SrCa2Zn3 (P4/mmm)

The starting structure is a calculated one from the Alexandria database (agm003438221).

Structure relaxed by r2SCAN in our DFT code. Relaxed separately: the hybrid HSE06 (our DFT code).

Computing times, on virtual CPUs of a shared AMD EPYC server
Method | k-points | One run
r2SCAN (our DFT code) | 10×10×3 | 43 s on 1 CPU
r2SCAN+SOC (our DFT code) | 10×10×3 | 80 s on 1 CPU
HSE06 (our DFT code) | 8×8×3 | 44 s on 4 CPUs
One run is the wall time to compute the 6-atom cell from scratch, at fixed geometry with those k-points, plus any analysis of its bands, orbitals and charges, which differs between methods.

The plasma energy is the unscreened one, from the bands' slopes on the Fermi surface, which was sampled on a fine grid of its own, and not on the k-mesh. It is not the plasmon's energy, which is shifted by transitions between bands. Among metals that have been measured, Drude fits to optical data mostly come within 10% of such values for simple and noble metals. They are up to about 40% lower for transition metals and their compounds, and lower still for strongly correlated ones. The mean over directions is a root mean square. The resistivity is only the part that phonons cause in a perfect, ordered crystal, by the Boltzmann equation with harmonic phonons and no thermal expansion. In tests, half of 74 compounds measured 1.1 to 2 times r2SCAN's value, or 1.2 to 2.1 times PBEsol's, in part from their defects. A quarter measured more, carbides often several times as much, and a few about a third less than was computed. The mean over directions is the inverse of the mean conductivity, and is near a polycrystal's value. HSE06 tends to make a metal's bands too wide and its moments too large, so a GGA is often nearer to measurement.

Formation energy (eV/atom): r2SCAN gives −0.200, HSE06 gives −0.159
Volume per atom (Å³): r2SCAN gives 26.02, HSE06 gives 27.09
Resistivity from phonons at 300 K (mean over directions), in μΩ cm: r2SCAN gives 22.5
Drude plasma energy (mean over directions), in eV: r2SCAN gives 5.44

It has no band gap in r2SCAN. It has none in HSE06 either. Local-orbital PBEsol in the program SIESTA disagrees on the volume per atom, giving 23.42 Å³. MS-B86bl in the program VASP has no result, as its relaxation didn't settle in 14 steps.

At 0 K, r2SCAN finds no imaginary vibration in a supercell of 192 atoms.

data_SrCa2Zn3
_symmetry_space_group_name_H-M 'P4/mmm'
_symmetry_Int_Tables_number 123
_cell_length_a 3.749
_cell_length_b 3.749
_cell_length_c 11.104
_cell_angle_alpha 90
_cell_angle_beta 90
_cell_angle_gamma 90
loop_
_atom_site_label
_atom_site_fract_x
_atom_site_fract_y
_atom_site_fract_z
Ca1 0 0 0.3393
Zn1 0.5 0.5 0.5
Zn2 0.5 0.5 0.1862
Sr1 0 0 0